Cu2GaScS4 (I-4)

Cu2GaScS4 was modelled from Cu2GaAlS4 (I-42m) by rearranging the Al and Cu atoms into a pattern of space group I-4, then replacing Al by Sc.

How was it computed?
The geometry is from r2SCAN (VASP, 500 eV cutoff) under symmetry constraints. Values from PBEsol (VASP) and the machine-learned potential MACE-MPA-0 follow a separate relaxation.

Computing times, on virtual CPUs of a shared AMD EPYC server
Method | k-points | One run
r2SCAN (VASP) | 10×10×10 | 7.1 min on 16 CPUs
PBEsol (VASP) | 10×10×10 | 2.8 min on 8 CPUs
MACE-MPA-0 | n/a | under 1 s on 1 CPU
One run is the wall time to compute the 8-atom cell from scratch, at fixed geometry with those k-points, plus any analysis of its bands, orbitals and charges, which differs between methods.

The formation energy's elemental references include the S8 molecule.

Where are the atoms?
The crystal is tetragonal (I-4). Its primitive cell in POSCAR format:
Cu2GaScS4
1.0
0.0001 5.4996 3.7899
-0.0001 5.4996 -3.7899
-3.7899 -5.4996 0.0001
Cu S Sc Ga
2 4 1 1
Direct
0.5 0.5 0
0.25 0.75 0.5
0.1416 0.1166 0.496
0.8834 0.3794 0.025
0.6206 0.6456 0.504
0.3544 0.8584 0.975
0.75 0.25 0.5
0 0 0

Sc has 4 S at 2.46 Å; Ga has 4 S at 2.29 Å; Cu has 4 S at 2.31 to 2.32 Å.

What does the calculation predict?
Property | r2SCAN | PBEsol | MACE-MPA-0
Band gap (eV) | 1.54 | 1.31 | n/a
Formation energy (eV/atom) | −1.029 | −0.885 | −0.857
Volume per atom (Å³) | 19.75 | 19.29 | 20.33
Bulk modulus (GPa) | n/a | n/a | 68
Harmonic-mean electron mass (m_e) | 0.814 | 0.777 | n/a

In r2SCAN the gap is indirect; the valence edge is mainly Cu d and S p; the conduction edge is mainly Sc d.

What is known of its stability?
At 0 K, MACE-MPA-0 finds no imaginary vibration in a supercell of 64 atoms.